Relaxed structures: Ta5CN4

In Ta5CN4 at 3 GPa, every N atom was replaced by B, O or As. Each began in the structure of Ta5CN4, and the atoms and the lattice relaxed at 3 GPa within its symmetry.

Ta5CN4 (R-3m), at 3 GPa, relaxed in PBE (CP2K):
{"group": "R-3m", "cell": {"a": 3.114, "c": 37.977}, "sites": [["C", "3a", 0, 0, 0], ["N", "6c", 0, 0, 0.199], ["N", "6c", 0, 0, 0.4012], ["Ta", "3b", 0, 0, 0.5], ["Ta", "6c", 0, 0, 0.1015], ["Ta", "6c", 0, 0, 0.3015]]}

Ta5CB4 (R-3m), at 3 GPa, relaxed in PBEsol (VASP):
{"group": "R-3m", "cell": {"a": 3.192, "c": 39.295}, "sites": [["B", "6c", 0, 0, 0.2002], ["B", "6c", 0, 0, 0.3994], ["C", "3a", 0, 0, 0], ["Ta", "3b", 0, 0, 0.5], ["Ta", "6c", 0, 0, 0.0995], ["Ta", "6c", 0, 0, 0.3008]]}

Ta5CB4 (R-3m), at 3 GPa, relaxed in PBE (CP2K):
{"group": "R-3m", "cell": {"a": 3.207, "c": 39.437}, "sites": [["B", "6c", 0, 0, 0.2002], ["B", "6c", 0, 0, 0.3993], ["C", "3a", 0, 0, 0], ["Ta", "3b", 0, 0, 0.5], ["Ta", "6c", 0, 0, 0.0995], ["Ta", "6c", 0, 0, 0.3007]]}

Ta5CO4 (R-3m), at 3 GPa, relaxed in PBEsol (VASP):
{"group": "R-3m", "cell": {"a": 2.843, "c": 46.489}, "sites": [["C", "3a", 0, 0, 0], ["O", "6c", 0, 0, 0.2004], ["O", "6c", 0, 0, 0.3992], ["Ta", "3b", 0, 0, 0.5], ["Ta", "6c", 0, 0, 0.0984], ["Ta", "6c", 0, 0, 0.3036]]}

Ta5CO4 (R-3m), at 3 GPa, relaxed in PBE (CP2K):
{"group": "R-3m", "cell": {"a": 2.858, "c": 46.797}, "sites": [["C", "3a", 0, 0, 0], ["O", "6c", 0, 0, 0.2006], ["O", "6c", 0, 0, 0.3988], ["Ta", "3b", 0, 0, 0.5], ["Ta", "6c", 0, 0, 0.0981], ["Ta", "6c", 0, 0, 0.304]]}

Ta5CAs4 (R-3m), at 3 GPa, relaxed in PBEsol (VASP):
{"group": "R-3m", "cell": {"a": 3.231, "c": 52.099}, "sites": [["As", "6c", 0, 0, 0.2026], ["As", "6c", 0, 0, 0.3925], ["C", "3a", 0, 0, 0], ["Ta", "3b", 0, 0, 0.5], ["Ta", "6c", 0, 0, 0.0947], ["Ta", "6c", 0, 0, 0.3117]]}

Ta5CAs4 (R-3m), at 3 GPa, relaxed in r2SCAN (VASP):
{"group": "R-3m", "cell": {"a": 3.328, "c": 50.498}, "sites": [["As", "6c", 0, 0, 0.2022], ["As", "6c", 0, 0, 0.3931], ["C", "3a", 0, 0, 0], ["Ta", "3b", 0, 0, 0.5], ["Ta", "6c", 0, 0, 0.0951], ["Ta", "6c", 0, 0, 0.312]]}

Ta5CAs4 (R-3m), at 3 GPa, relaxed in PBE (CP2K):
{"group": "R-3m", "cell": {"a": 3.293, "c": 51.748}, "sites": [["As", "6c", 0, 0, 0.2025], ["As", "6c", 0, 0, 0.3925], ["C", "3a", 0, 0, 0], ["Ta", "3b", 0, 0, 0.5], ["Ta", "6c", 0, 0, 0.0946], ["Ta", "6c", 0, 0, 0.3121]]}
